Relaxed structures: In2Al3As3Sb2

In In2Al3As3Sb2, every Sb atom was replaced by P or Bi. Each began in the structure of In2Al3As3Sb2, and the atoms and the lattice relaxed within its symmetry.

In2Al3As3Sb2 (R3m), relaxed in r2SCAN:
{"group": "R3m", "cell": {"a": 4.252, "c": 52.714}, "sites": [["Al", "3a", 0, 0, 0.6046], ["Al", "3a", 0, 0, 0.8017], ["Al", "3a", 0, 0, 0.9986], ["As", "3a", 0, 0, 0.1484], ["As", "3a", 0, 0, 0.3454], ["As", "3a", 0, 0, 0.9517], ["In", "3a", 0, 0, 0.1985], ["In", "3a", 0, 0, 0.3954], ["Sb", "3a", 0, 0, 0.5544], ["Sb", "3a", 0, 0, 0.7513]]}

In2Al3As3Sb2 (R3m), relaxed in PBEsol:
{"group": "R3m", "cell": {"a": 4.241, "c": 52.517}, "sites": [["Al", "3a", 0, 0, 0.0014], ["Al", "3a", 0, 0, 0.1982], ["Al", "3a", 0, 0, 0.3953], ["As", "3a", 0, 0, 0.0484], ["As", "3a", 0, 0, 0.6546], ["As", "3a", 0, 0, 0.8517], ["In", "3a", 0, 0, 0.6046], ["In", "3a", 0, 0, 0.8016], ["Sb", "3a", 0, 0, 0.2486], ["Sb", "3a", 0, 0, 0.4457]]}

In2Al3As3Sb2 (R3m), relaxed in HSE06:
{"group": "R3m", "cell": {"a": 4.251, "c": 52.664}, "sites": [["Al", "3a", 0, 0, 0.0014], ["Al", "3a", 0, 0, 0.1984], ["Al", "3a", 0, 0, 0.3954], ["As", "3a", 0, 0, 0.0483], ["As", "3a", 0, 0, 0.6545], ["As", "3a", 0, 0, 0.8516], ["In", "3a", 0, 0, 0.6045], ["In", "3a", 0, 0, 0.8015], ["Sb", "3a", 0, 0, 0.2487], ["Sb", "3a", 0, 0, 0.4457]]}

In2Al3As3P2 (R3m), relaxed in r2SCAN:
{"group": "R3m", "cell": {"a": 4.081, "c": 49.905}, "sites": [["Al", "3a", 0, 0, 0.6001], ["Al", "3a", 0, 0, 0.7994], ["Al", "3a", 0, 0, 0.9986], ["As", "3a", 0, 0, 0.1483], ["As", "3a", 0, 0, 0.3476], ["As", "3a", 0, 0, 0.9493], ["In", "3a", 0, 0, 0.2012], ["In", "3a", 0, 0, 0.4005], ["P", "3a", 0, 0, 0.5529], ["P", "3a", 0, 0, 0.7521]]}

In2Al3As3P2 (R3m), relaxed in PBEsol:
{"group": "R3m", "cell": {"a": 4.073, "c": 49.751}, "sites": [["Al", "3a", 0, 0, 0.6], ["Al", "3a", 0, 0, 0.7994], ["Al", "3a", 0, 0, 0.9987], ["As", "3a", 0, 0, 0.1484], ["As", "3a", 0, 0, 0.3477], ["As", "3a", 0, 0, 0.9492], ["In", "3a", 0, 0, 0.2012], ["In", "3a", 0, 0, 0.4006], ["P", "3a", 0, 0, 0.5527], ["P", "3a", 0, 0, 0.7521]]}

In2Al3As3P2 (R3m), relaxed in HSE06:
{"group": "R3m", "cell": {"a": 4.082, "c": 49.894}, "sites": [["Al", "3a", 0, 0, 0.0014], ["Al", "3a", 0, 0, 0.2006], ["Al", "3a", 0, 0, 0.4], ["As", "3a", 0, 0, 0.0508], ["As", "3a", 0, 0, 0.6523], ["As", "3a", 0, 0, 0.8516], ["In", "3a", 0, 0, 0.5994], ["In", "3a", 0, 0, 0.7987], ["P", "3a", 0, 0, 0.2479], ["P", "3a", 0, 0, 0.4472]]}

In2Al3As3Bi2 (R3m), unstable to distortion according to a learned potential, relaxed in PBEsol:
{"group": "R3m", "cell": {"a": 4.265, "c": 53.808}, "sites": [["Al", "3a", 0, 0, 0.0016], ["Al", "3a", 0, 0, 0.1974], ["Al", "3a", 0, 0, 0.3936], ["As", "3a", 0, 0, 0.0476], ["As", "3a", 0, 0, 0.6555], ["As", "3a", 0, 0, 0.8518], ["Bi", "3a", 0, 0, 0.2484], ["Bi", "3a", 0, 0, 0.4446], ["In", "3a", 0, 0, 0.6067], ["In", "3a", 0, 0, 0.8028]]}

In2Al3As3Bi2 (R3m), unstable to distortion according to a learned potential, relaxed in HSE06:
{"group": "R3m", "cell": {"a": 4.289, "c": 53.588}, "sites": [["Al", "3a", 0, 0, 0.6058], ["Al", "3a", 0, 0, 0.8023], ["Al", "3a", 0, 0, 0.9984], ["As", "3a", 0, 0, 0.1484], ["As", "3a", 0, 0, 0.3448], ["As", "3a", 0, 0, 0.9522], ["Bi", "3a", 0, 0, 0.5549], ["Bi", "3a", 0, 0, 0.7513], ["In", "3a", 0, 0, 0.1977], ["In", "3a", 0, 0, 0.3941]]}

In2Al3As3Bi2 (R3m), held on the lattice of In2Al3As3Sb2, relaxed in r2SCAN:
{"group": "R3m", "cell": {"a": 4.253, "c": 52.689}, "sites": [["Al", "3a", 0, 0, 0.6062], ["Al", "3a", 0, 0, 0.8026], ["Al", "3a", 0, 0, 0.9986], ["As", "3a", 0, 0, 0.1481], ["As", "3a", 0, 0, 0.3444], ["As", "3a", 0, 0, 0.9521], ["Bi", "3a", 0, 0, 0.5552], ["Bi", "3a", 0, 0, 0.7515], ["In", "3a", 0, 0, 0.1976], ["In", "3a", 0, 0, 0.3938]]}

In2Al3As3Bi2 (R3m), held on the lattice of In2Al3As3Sb2, relaxed in PBEsol:
{"group": "R3m", "cell": {"a": 4.243, "c": 52.486}, "sites": [["Al", "3a", 0, 0, 0.6068], ["Al", "3a", 0, 0, 0.8029], ["Al", "3a", 0, 0, 0.9987], ["As", "3a", 0, 0, 0.1479], ["As", "3a", 0, 0, 0.344], ["As", "3a", 0, 0, 0.9521], ["Bi", "3a", 0, 0, 0.5554], ["Bi", "3a", 0, 0, 0.7515], ["In", "3a", 0, 0, 0.1974], ["In", "3a", 0, 0, 0.3934]]}

In2Al3As3Bi2 (R3m), held on the lattice of In2Al3As3Sb2, relaxed in HSE06:
{"group": "R3m", "cell": {"a": 4.253, "c": 52.63}, "sites": [["Al", "3a", 0, 0, 0.606], ["Al", "3a", 0, 0, 0.8025], ["Al", "3a", 0, 0, 0.9986], ["As", "3a", 0, 0, 0.1481], ["As", "3a", 0, 0, 0.3445], ["As", "3a", 0, 0, 0.9521], ["Bi", "3a", 0, 0, 0.555], ["Bi", "3a", 0, 0, 0.7514], ["In", "3a", 0, 0, 0.1977], ["In", "3a", 0, 0, 0.394]]}
